Relaxed structures: Ag3In

In Ag3In, every In atom was replaced by Ga or Cd. Each began in the structure of Ag3In, and the atoms and the lattice relaxed within its symmetry.

Ag3In (Pm-3m), relaxed in OFR2 (VASP):
{"group": "Pm-3m", "cell": {"a": 4.15}, "sites": [["Ag", "3c", 0, 0.5, 0.5], ["In", "1a", 0, 0, 0]]}

Ag3In (Pm-3m), relaxed in MS2 (GPAW):
{"group": "Pm-3m", "cell": {"a": 4.138}, "sites": [["Ag", "3c", 0, 0.5, 0.5], ["In", "1a", 0, 0, 0]]}

Ag3In (Pm-3m), relaxed in HSE12 (our DFT code):
{"group": "Pm-3m", "cell": {"a": 4.207}, "sites": [["Ag", "3c", 0, 0.5, 0.5], ["In", "1a", 0, 0, 0]]}

Ag3Ga (Pm-3m), relaxed in PBEsol+SOC (our DFT code):
{"group": "Pm-3m", "cell": {"a": 4.03}, "sites": [["Ag", "3c", 0, 0.5, 0.5], ["Ga", "1a", 0, 0, 0]]}

Ag3Ga (Pm-3m), relaxed in MS2 (GPAW):
{"group": "Pm-3m", "cell": {"a": 4.032}, "sites": [["Ag", "3c", 0, 0.5, 0.5], ["Ga", "1a", 0, 0, 0]]}

Ag3Ga (Pm-3m), relaxed in HSE12 (our DFT code):
{"group": "Pm-3m", "cell": {"a": 4.103}, "sites": [["Ag", "3c", 0, 0.5, 0.5], ["Ga", "1a", 0, 0, 0]]}

Ag3Ga (Pm-3m), relaxed in WC (SIESTA):
{"group": "Pm-3m", "cell": {"a": 4.064}, "sites": [["Ag", "3c", 0, 0.5, 0.5], ["Ga", "1a", 0, 0, 0]]}

Ag3Cd (Pm-3m), relaxed in PBEsol+SOC (our DFT code):
{"group": "Pm-3m", "cell": {"a": 4.106}, "sites": [["Ag", "3c", 0, 0.5, 0.5], ["Cd", "1a", 0, 0, 0]]}

Ag3Cd (Pm-3m), relaxed in OFR2 (VASP):
{"group": "Pm-3m", "cell": {"a": 4.119}, "sites": [["Ag", "3c", 0, 0.5, 0.5], ["Cd", "1a", 0, 0, 0]]}

Ag3Cd (Pm-3m), relaxed in MS2 (GPAW):
{"group": "Pm-3m", "cell": {"a": 4.112}, "sites": [["Ag", "3c", 0, 0.5, 0.5], ["Cd", "1a", 0, 0, 0]]}

Ag3Cd (Pm-3m), relaxed in HSE12 (our DFT code):
{"group": "Pm-3m", "cell": {"a": 4.186}, "sites": [["Ag", "3c", 0, 0.5, 0.5], ["Cd", "1a", 0, 0, 0]]}

Ag3Cd (Pm-3m), relaxed in WC (SIESTA):
{"group": "Pm-3m", "cell": {"a": 4.131}, "sites": [["Ag", "3c", 0, 0.5, 0.5], ["Cd", "1a", 0, 0, 0]]}

Ag3Cd (Pm-3m), held on the lattice of Ag3In, relaxed in PBEsol+SOC (our DFT code):
{"group": "Pm-3m", "cell": {"a": 4.137}, "sites": [["Ag", "3c", 0, 0.5, 0.5], ["Cd", "1a", 0, 0, 0]]}

Ag3Cd (Pm-3m), held on the lattice of Ag3In, relaxed in OFR2 (VASP):
{"group": "Pm-3m", "cell": {"a": 4.149}, "sites": [["Ag", "3c", 0, 0.5, 0.5], ["Cd", "1a", 0, 0, 0]]}

Ag3Cd (Pm-3m), held on the lattice of Ag3In, relaxed in MS2 (GPAW):
{"group": "Pm-3m", "cell": {"a": 4.138}, "sites": [["Ag", "3c", 0, 0.5, 0.5], ["Cd", "1a", 0, 0, 0]]}

Ag3Cd (Pm-3m), held on the lattice of Ag3In, relaxed in HSE12 (our DFT code):
{"group": "Pm-3m", "cell": {"a": 4.207}, "sites": [["Ag", "3c", 0, 0.5, 0.5], ["Cd", "1a", 0, 0, 0]]}

Ag3Cd (Pm-3m), held on the lattice of Ag3In, relaxed in WC (SIESTA):
{"group": "Pm-3m", "cell": {"a": 4.174}, "sites": [["Ag", "3c", 0, 0.5, 0.5], ["Cd", "1a", 0, 0, 0]]}
